Crystal record: In2Ga4AlAs7 (R3m)

This crystal was derived from In2Ga4AlSb7 (R3m; itself made from GaSb by substitution) by replacing Sb by As.

The geometry is from r2SCAN (VASP, 450 eV cutoff) under symmetry constraints. Single-point runs followed with the hybrid HSE06 (VASP). Values from PBEsol (VASP) follow a separate relaxation.

Computing times, on virtual CPUs of a shared Intel Xeon server
Method | k-points | One run
r2SCAN (VASP) | 7×7×7 | 4.4 min on 12 CPUs
PBEsol (VASP) | 7×7×7 | 3.8 min on 4 CPUs
HLE17 (VASP) | 7×7×7 | 6.2 min on 4 CPUs
HSE06 (VASP) | 4×4×4 | 39 min on 16 CPUs
One run is the wall time to compute the 14-atom cell from scratch, at fixed geometry with those k-points, plus any analysis of its bands, orbitals and charges, which differs between methods.

The crystal is trigonal (R3m). Its primitive cell in extended XYZ format, in Å:
14
Lattice="0.3568 -3.5299 -2.0484 0 0 -4.0967 23.2358 3.5376 2.0484" pbc="T T T"
Al 20.122 2.034 0
Ga 0.002 0 0
Ga 13.53 -1.01 -4.097
Ga 10.068 1.018 0
Ga 3.459 -2.028 -4.097
In 16.85 0.515 -2.048
In 6.779 -0.503 -2.048
As 22.568 2.281 0
As 19.478 0.78 -2.048
As 15.962 -0.764 -4.097
As 12.514 1.265 0
As 9.404 -0.238 -2.048
As 5.891 -1.782 -4.097
As 2.444 0.247 0

Al has 4 As at 2.46 to 2.49 Å; In has 4 As at 2.57 to 2.64 Å; Ga has 4 As at 2.44 to 2.49 Å.

Property | r2SCAN | HSE06 | PBEsol
Band gap (eV) | 0.45 | 0.86 | 0.00
Formation energy (eV/atom) | −0.437 | n/a | −0.273
Volume per atom (Å³) | 24.37 | n/a | 24.27
Harmonic-mean electron mass (m_e) | 0.040 | n/a | n/a
Harmonic-mean hole mass (m_e) | 0.11 | n/a | n/a

In r2SCAN the valence edge is mainly As p; the conduction edge is mainly Ga s and As s.

At 0 K, the machine-learned potential PET-OMAD-S finds no imaginary vibration in a supercell of 56 atoms.